Relaxed structures: La2PdGe2

One point defect at a time was put into La2PdGe2: Ge-on-Pd antisite; Pd-on-La antisite (8-fold site); H interstitial. The perfect cell has 30 atoms. Its lattice was held, and the atoms relaxed.

A neutral Ge-on-Pd antisite in La2PdGe2 (C2/m), 30-atom cell, relaxed in r2SCAN:
30
Lattice="-5.5704 -6.6524 -0.0223 -5.5704 6.6524 -0.0223 5.3511 0 -10.0028" pbc="T T T"
Ge -1.122 -2.243 -9.193
Ge -1.122 2.243 -9.193
Ge 4.581 0 -9.023
La -4.28 -2.195 -8.631
La -4.28 2.195 -8.631
La 1.31 0 -8.506
Pd -1.965 -4.423 -8.182
Pd -1.965 4.423 -8.182
Ge -1.924 0 -8.149
Ge -3.628 -4.401 -6.145
La -6.88 0 -6.087
Ge -3.705 0 -6.059
Ge -3.628 4.401 -6.145
La -1.26 -2.217 -6.047
La -1.26 2.217 -6.047
La -4.49 -2.206 -3.964
La 1.11 0 -3.997
La -4.49 2.206 -3.964
Ge -2.145 -4.419 -3.906
Ge -2.118 0 -3.914
Ge -2.145 4.419 -3.906
Pd -3.846 -4.427 -1.876
Pd -3.835 0 -1.908
Pd -3.846 4.427 -1.876
La -1.53 -2.213 -1.462
La -7.171 0 -1.45
La -1.53 2.213 -1.462
Ge -10.405 0 -1.052
Ge -4.638 -2.182 -0.878
Ge -4.638 2.182 -0.878

A neutral Ge-on-Pd antisite in La2PdGe2 (C2/m), 30-atom cell, relaxed in PBEsol:
30
Lattice="-5.4986 -6.583 0.0197 -5.4986 6.583 0.0197 5.3569 0 -9.8532" pbc="T T T"
Ge -1.075 -2.21 -9.026
Ge -1.075 2.21 -9.026
Ge 4.56 0 -8.906
La -4.184 -2.167 -8.399
La -4.184 2.167 -8.399
La 1.358 0 -8.334
Pd -1.894 -4.375 -8.036
Ge -1.814 0 -7.954
Pd -1.894 4.375 -8.036
Ge -3.526 -4.354 -6.027
Ge -3.59 0 -5.981
Ge -3.526 4.354 -6.027
La -1.17 -2.215 -5.888
La -6.727 0 -5.898
La -1.17 2.215 -5.888
La 1.095 0 -3.975
La -4.419 -2.184 -3.869
La -4.419 2.184 -3.869
Ge -2.1 -4.38 -3.788
Ge -2.06 0 -3.81
Ge -2.1 4.38 -3.788
Pd -3.766 0 -1.858
Pd -3.792 -4.369 -1.803
Pd -3.792 4.369 -1.803
La -1.484 -2.183 -1.446
La -7.063 0 -1.396
La -1.484 2.183 -1.446
Ge -10.232 0 -0.949
Ge -4.54 -2.15 -0.791
Ge -4.54 2.15 -0.791

A neutral Pd-on-La antisite (8-fold site) in La2PdGe2 (C2/m), 30-atom cell, relaxed in r2SCAN:
30
Lattice="-5.5704 -6.6524 -0.0223 -5.5704 6.6524 -0.0223 5.3511 0 -10.0028" pbc="T T T"
Ge -1.073 -2.216 -9.193
Ge 4.364 0 -9.233
Ge -1.073 2.216 -9.193
La -4.244 -2.23 -8.627
La -4.244 2.23 -8.627
La 1.399 0 -8.548
Pd -1.867 0 -8.189
Pd -1.838 -4.438 -8.131
Pd -1.838 4.438 -8.131
Ge -3.539 -4.49 -6.151
Ge -3.5 0 -6.193
Ge -3.539 4.49 -6.151
La -1.245 -2.236 -6.109
La -1.245 2.236 -6.109
Pd -7.492 0 -5.232
La -4.601 -2.091 -4.116
La -4.601 2.091 -4.116
Ge -2.194 -4.389 -3.906
Ge -2.131 0 -3.939
La 1.077 0 -3.915
Ge -2.194 4.389 -3.906
Pd -3.831 0 -1.952
Pd -3.88 -4.441 -1.939
Pd -3.88 4.441 -1.939
La -1.531 -2.268 -1.467
La -7.074 0 -1.488
La -1.531 2.268 -1.467
Ge -4.677 -2.212 -0.975
Ge -4.677 2.212 -0.975
Ge -10.146 0 -0.796

A neutral Pd-on-La antisite (8-fold site) in La2PdGe2 (C2/m), 30-atom cell, relaxed in PBEsol:
30
Lattice="-5.4986 -6.583 0.0197 -5.4986 6.583 0.0197 5.3569 0 -9.8532" pbc="T T T"
Ge 4.356 0 -9.098
Ge -0.993 -2.196 -9.004
Ge -0.993 2.196 -9.004
La -4.121 -2.228 -8.405
La 1.413 0 -8.37
La -4.121 2.228 -8.405
Pd -1.817 0 -8.053
Pd -1.731 -4.399 -7.952
Pd -1.731 4.399 -7.952
Ge -3.443 0 -6.078
Ge -3.432 -4.456 -6.032
Ge -3.432 4.456 -6.032
La -1.164 -2.193 -5.944
La -1.164 2.193 -5.944
Pd -7.349 0 -5.151
La -4.527 -2.075 -4.041
La -4.527 2.075 -4.041
Ge -2.133 -4.35 -3.79
Ge -2.093 0 -3.824
La 1.07 0 -3.848
Ge -2.133 4.35 -3.79
Pd -3.818 -4.401 -1.853
Pd -3.752 0 -1.854
Pd -3.818 4.401 -1.853
La -1.491 -2.248 -1.452
La -1.491 2.248 -1.452
La -6.954 0 -1.449
Ge -4.617 -2.187 -0.934
Ge -4.617 2.187 -0.934
Ge -9.977 0 -0.666

A neutral H interstitial in La2PdGe2 (C2/m), 30-atom cell, relaxed in r2SCAN:
31
Lattice="-5.5704 -6.6524 -0.0223 -5.5704 6.6524 -0.0223 5.3511 0 -10.0028" pbc="T T T"
Ge -1.177 -2.24 -9.23
Ge 4.393 0.023 -9.207
Ge -1.025 2.217 -9.019
La -4.278 -2.236 -8.606
La 1.293 0.018 -8.584
La -4.23 2.217 -8.591
Pd -1.913 -4.435 -8.17
Pd -1.943 -0.022 -8.137
Pd -1.943 4.457 -8.137
Ge -3.596 -4.435 -6.182
La -1.31 -2.207 -6.098
La -6.881 -0.011 -6.12
Ge -3.66 -0.011 -6.134
Ge -3.66 4.446 -6.134
La -1.277 2.217 -5.914
La -4.534 -2.3 -3.956
La -4.51 2.217 -3.958
Ge -2.125 -4.435 -3.935
Ge -2.236 -0.066 -3.92
La 1.037 0.082 -3.934
Ge -2.236 4.501 -3.92
H -0.109 2.217 -3.792
Pd -3.834 -0.01 -1.858
Pd -3.834 4.445 -1.858
Pd -3.766 -4.435 -1.828
La -1.465 2.217 -1.595
La -7.084 0.022 -1.466
La -1.513 -2.24 -1.443
Ge -4.774 2.217 -0.958
Ge -4.643 -2.219 -0.851
Ge -10.214 0.002 -0.873

A neutral H interstitial in La2PdGe2 (C2/m), 30-atom cell, relaxed in PBEsol:
31
Lattice="-5.4986 -6.583 0.0197 -5.4986 6.583 0.0197 5.3569 0 -9.8532" pbc="T T T"
Ge -1.164 -2.221 -9.115
Ge 4.334 0.027 -9.135
Ge -0.975 2.194 -8.869
La -4.198 -2.221 -8.362
La 1.3 0.027 -8.382
La -4.141 2.194 -8.349
Pd -1.85 -4.389 -8.013
Pd -1.884 -0.028 -8.005
Pd -1.884 4.417 -8.005
Ge -3.521 -4.389 -6.04
La -1.236 -2.183 -5.973
La -6.735 -0.011 -5.954
Ge -3.558 -0.013 -6.008
Ge -3.558 4.401 -6.008
La -1.218 2.194 -5.799
La 1.048 0.062 -3.87
La -4.437 2.194 -3.883
Ge -2.077 -4.389 -3.821
La -4.451 -2.257 -3.85
Ge -2.166 -0.052 -3.803
Ge -2.166 4.441 -3.803
H -0.07 2.194 -3.711
Pd -3.709 -4.389 -1.757
Pd -3.737 -0.016 -1.759
Pd -3.737 4.405 -1.759
La -1.42 2.194 -1.589
La -1.445 -2.23 -1.45
La -6.943 0.036 -1.43
Ge -4.656 2.194 -0.88
Ge -4.511 -2.2 -0.734
Ge -10.01 0.005 -0.714
